Pt4Pd3Sb (I4/mmm)

The starting structure is a calculated one from the Alexandria database (agm006062876).

The geometry is from r2SCAN (our DFT code, 500 eV cutoff) under symmetry constraints. Single-point runs followed with the hybrid HSE06 (our DFT code). Values from PBEsol (our DFT code) and the machine-learned potential PET-OMat-S follow a separate relaxation.

Computing times, on virtual CPUs of a shared AMD EPYC server
Method | k-points | One run
r2SCAN (our DFT code) | 9×9×5 | 2 min on 1 CPU
r2SCAN (VASP) | 9×9×5 | not given
PBEsol (our DFT code) | 9×9×5 | 73 s on 1 CPU
r2SCAN (our DFT code, second run) | 9×9×5 | 95 s on 1 CPU
HSE06 (our DFT code) | 9×9×5 | 2.5 min on 8 CPUs
HSE12s (our DFT code) | 9×9×5 | 2.8 min on 8 CPUs
PET-OMat-S | n/a | under 1 s on 1 CPU
One run is the wall time to compute the 8-atom cell from scratch, at fixed geometry with those k-points, plus any analysis of its bands, orbitals and charges, which differs between methods.

HSE06 tends to make a metal's bands too wide and its moments too large, so a GGA is often nearer to measurement. The density of states is a broadened average over interpolated bands, and can be 20% or more from the value at the Fermi level itself.

{"space_group": "I4/mmm (No. 139)", "abc_angstrom": [4.014, 4.014, 15.595], "angles": [90, 90, 90], "sites": [["Pd", "2a", 0, 0, 0], ["Pd", "4e", 0, 0, 0.2487], ["Sb", "2b", 0, 0, 0.5], ["Pt", "8g", 0, 0.5, 0.1256]]}

Property | r2SCAN | HSE06 | PBEsol | PET-OMat-S
Formation energy (eV/atom) | −0.164 | n/a | −0.164 | −0.157
Volume per atom (Å³) | 15.70 | n/a | 15.41 | 16.08
Bulk modulus (GPa) | n/a | n/a | 225 | 184
Density of states at E_F (states/eV per atom) | 0.99 | 0.74 | 1.04 | n/a
Shear modulus (GPa) | n/a | n/a | 52 | 32
Debye temperature from elasticity (K) | n/a | n/a | 240 | 191
Highest phonon at Γ (cm⁻¹) | n/a | n/a | 205 | 185

It has no band gap in r2SCAN, and the states at the Fermi level are mainly Pt d and Pd d. It has none in HSE06 or HSE12s either.

At 0 K, PBEsol finds no imaginary vibration at the zone centre.